Relaxed structures: CaBiAsO6

In CaBiAsO6, a fraction x of the Ca atoms was replaced by Pb. Every composition used one cell of 18 atoms with 2 of these sites, and the atoms and the lattice relaxed.

CaPbBi2As2O12 (C2), relaxed in PBEsol (VASP):
{"group": "C2", "cell": {"a": 11.588, "b": 9.122, "c": 5.264, "beta": 116.86}, "sites": [["As", "4c", 0.2472, 0.6666, 0.2511], ["Bi", "4c", 0.2484, 0.3334, 0.2445], ["Ca", "2b", 0, 0.5012, 0.5], ["O", "4c", 0.1411, 0.8, 0.3113], ["O", "4c", 0.1435, 0.5162, 0.2793], ["O", "4c", 0.1437, 0.1804, 0.3565], ["O", "4c", 0.1445, 0.6749, 0.8588], ["O", "4c", 0.1447, 0.0191, 0.7636], ["O", "4c", 0.1471, 0.3094, 0.7987], ["Pb", "2a", 0, 0.9988, 0]]}

PbBiAsO6 (P312), relaxed in r2SCAN (VASP):
{"group": "P312", "cell": {"a": 5.282, "c": 5.375}, "sites": [["As", "1d", "1/3", "2/3", 0.5], ["Bi", "1f", "2/3", "1/3", 0.5], ["O", "6l", 0.0359, 0.3955, 0.7023], ["Pb", "1a", 0, 0, 0]]}

PbBiAsO6 (P312), relaxed in PBEsol (VASP):
{"group": "P312", "cell": {"a": 5.295, "c": 5.333}, "sites": [["As", "1d", "1/3", "2/3", 0.5], ["Bi", "1f", "2/3", "1/3", 0.5], ["O", "6l", 0.035, 0.3949, 0.7061], ["Pb", "1a", 0, 0, 0]]}
